K4CuNiF8 (P4/mmm)

The starting structure is that of K2CuF4 (I4/mcm), with the Cu on one of its sites replaced by Ni.

VASP relaxed the atoms and the lattice in PBE+U, with PBE PAW potentials (F, K_sv, Ni_pv, Cu), a 520 eV cutoff, Gaussian smearing of 0.05 eV, U = 6.2 eV on Ni d and 4×4×4 k-points along the computed cell's own vectors. r2SCAN was run once at that geometry, with no U, from the same starting spins. The spins are collinear and spin–orbit coupling is left out, so no moment has an orbital part. An atom's moment is the part within a sphere round it, so the atoms' moments needn't add up to the cell's. In a test, such moments on V to Ni lay typically 0.2 to 0.4 μB from measured ordered moments. In a test, a search of spin orders like the one below ended with antiparallel spins for three in four known antiferromagnets, and with parallel ones for seven in eight ferromagnets.

Computing times, on virtual CPUs of a shared Intel Xeon server
Method | k-points | Work | Runs | Total CPU time
PBE+U (VASP) | 4×4×4 | 1 cell of 28 atoms, relaxed | 10 | 32 h
r2SCAN (VASP) | 4×4×4 | 1 cell of 28 atoms, fixed geometry | 1 | 3.3 h
A total includes any relaxation, mostly from another method's geometry, and further runs for band edges, spin states, other properties or references, whose cells and meshes can differ.

In a metal, r2SCAN tends to overstate moments. The PBE+U formation energy is against the pure elements, each relaxed by the same method but with no U on Ni. It includes the fitted corrections of Wang et al. (2021) that the Materials Project uses: −0.462 eV for each F and −2.541 eV for each Ni. In a test on known compounds, such values lay typically 0.05 eV per atom from measured enthalpies, and over 0.18 in one case of ten. It doesn't show whether the crystal is stable against other compounds.

The crystal is tetragonal (P4/mmm). Its 28-atom cell in extended XYZ format, in Å:
28
Lattice="0 -5.808 0 -5.808 0 0 2.904 -2.904 -13.1365" pbc="T T T"
F -2.904 -2.904 -8.575
F -1.452 -4.356 -6.568
F 0 -2.904 -11.114
F -1.452 -1.452 -6.568
F -1.452 -1.452 0
F 0 -5.808 -4.562
F -2.904 -5.808 -11.114
F -2.904 -5.808 -2.022
F -2.904 -2.904 -4.562
F 1.452 -4.356 -6.568
F -4.356 -4.356 0
F 0 -2.904 -2.022
F -4.356 -1.452 0
F 0 -5.808 -8.575
F -1.452 -4.356 0
F 1.452 -1.452 -6.568
K -2.904 -2.904 -1.917
K 0 -5.808 -11.22
K 0 -5.808 -1.917
K -2.904 -2.904 -11.22
K 0 -2.904 -4.687
K -2.904 -5.808 -8.45
K 0 -2.904 -8.45
K -2.904 -5.808 -4.687
Ni 0 -2.904 0
Ni -2.904 0 0
Cu 0 -5.808 -6.568
Cu -2.904 -2.904 -6.568

Spin moments in μB, in the same order of atoms:
PBE+U: 0.06 0.07 0.03 0.07 0.04 0.06 0.03 0.03 0.06 0.07 0.04 0.03 0.04 0.06 0.04 0.07 0.00 0.00 0.00 0.00 0.00 0.00 0.00 0.00 1.85 1.85 0.72 0.72
r2SCAN: 0.06 0.06 0.04 0.06 0.06 0.06 0.04 0.04 0.06 0.06 0.06 0.04 0.06 0.06 0.06 0.06 0.00 0.00 0.00 0.00 0.00 0.00 0.00 0.00 1.78 1.78 0.76 0.76

Property | Method and value
Net spin moment of the 28-atom cell | PBE+U gives 6.00 μB, r2SCAN gives 5.99 μB
Formation energy | PBE+U gives −2.657 eV/atom
Volume | PBE+U gives 15.83 Å³ per atom

In PBE+U the state given has parallel spins, and no gap or one of under 0.1 eV. Its spins started with sizes of 1 μB on Ni and 1 μB on Cu. The crystal was first relaxed from a start with parallel spins, and two other patterns of signs were then tried at that geometry. The first state is the one given. The nearest other had antiparallel spins that don't cancel, with a net moment of 2.00 μB for this cell, and lay within 1 meV per atom of Cu or Ni of it, above or below. So small a difference leaves the true order open. The relaxation kept the symmetry of the atoms and their starting spins. Any distortions of under 0.02 Å were then averaged out. The crystal started in the space group I4/mcm and ended in P4/mmm.